LiCo2C2O7 (Cc)

The starting structure is Materials Project mp-758625.

Method
VASP relaxed the atoms and the lattice in PBE+U, with PBE PAW potentials (Li_sv, C, O, Co), a 520 eV cutoff, Gaussian smearing of 0.05 eV, U = 3.32 eV on Co d and 6×6×2 k-points along the computed cell's own vectors. r2SCAN was run once at that geometry, with no U, from the same starting spins. The spins are collinear and spin–orbit coupling is left out, so no moment has an orbital part. An atom's moment is the part within a sphere round it, so the atoms' moments needn't add up to the cell's. In a test, such moments on V to Ni lay typically 0.2 to 0.4 μB from measured ordered moments. In a test, a search of spin orders like the one below ended with antiparallel spins for three in four known antiferromagnets, and with parallel ones for seven in eight ferromagnets.

Computing times, on virtual CPUs of a shared Intel Xeon server
Method | k-points | Work | Runs | Total CPU time
PBE+U (VASP) | 6×6×2 | 1 cell of 24 atoms, relaxed | 33 | 35 h
r2SCAN (VASP) | 6×6×2 | 1 cell of 24 atoms, fixed geometry | 1 | 2.1 h
A total includes any relaxation, mostly from another method's geometry, and further runs for band edges, spin states, other properties or references, whose cells and meshes can differ.

The PBE+U formation energy is against the pure elements, each relaxed by the same method but with no U on Co. It includes the fitted corrections of Wang et al. (2021) that the Materials Project uses: −0.687 eV for each O and −1.638 eV for each Co. In a test on known compounds, such values lay typically 0.05 eV per atom from measured enthalpies, and over 0.18 in one case of ten. It doesn't show whether the crystal is stable against other compounds.

Structure
The crystal is monoclinic (Cc). Its 24-atom cell in fractional coordinates:
a, b, c = 4.813, 4.813, 15.497 Å; α, β, γ = 91.18°, 91.18°, 120.02°
Li 0.9957 0.9914 0.509
Li 0.9914 0.9957 0.009
C 0.3413 0.6712 0.5864
C 0.3219 0.6593 0.912
C 0.6593 0.3219 0.412
C 0.6712 0.3413 0.0864
O 0.0828 0.6918 0.5865
O 0.3921 0.3206 0.0858
O 0.3164 0.9269 0.9134
O 0.3869 0.0575 0.4101
O 0.0575 0.3869 0.9101
O 0.6695 0.5972 0.4146
O 0.687 0.3616 0.7528
O 0.3616 0.687 0.2528
O 0.3206 0.3921 0.5858
O 0.93 0.6202 0.0858
O 0.6202 0.93 0.5858
O 0.6918 0.0828 0.0865
O 0.5972 0.6695 0.9146
O 0.9269 0.3164 0.4134
Co 0.68 0.3439 0.6335
Co 0.6372 0.3159 0.8602
Co 0.3439 0.68 0.1335
Co 0.3159 0.6372 0.3602

Spin moments in μB, in the same order of atoms:
PBE+U: 0.00 0.00 0.00 0.01 0.01 0.00 −0.04 −0.04 0.08 0.09 0.09 0.08 0.43 0.43 −0.04 −0.04 −0.04 −0.04 0.08 0.08 −2.58 2.93 −2.58 2.93
r2SCAN: 0.00 0.00 0.00 0.00 0.00 0.00 −0.05 −0.05 0.09 0.09 0.09 0.09 0.43 0.43 −0.05 −0.06 −0.06 −0.05 0.09 0.09 −2.48 2.86 −2.48 2.86

Results
Property | Method and value
Net spin moment of the 24-atom cell | PBE+U gives 2.00 μB, r2SCAN gives 1.99 μB
Formation energy | PBE+U gives −1.719 eV/atom
Volume | PBE+U gives 12.94 Å³ per atom

In PBE+U the state given has antiparallel spins that don't cancel, and a gap at the computed k-points. Its spins started with sizes of 4 μB on Co. The crystal was first relaxed from a start with parallel spins, and two other patterns of signs were then tried at that geometry. The lower lay 88 meV per atom of Co below the first state, so it was relaxed in its turn and is the one given. The first had parallel spins, with a net moment of 14.00 μB for this cell. An order that wasn't tried may lie lower. The relaxation kept the symmetry of the atoms and their starting spins. Any distortions of under 0.02 Å were then averaged out.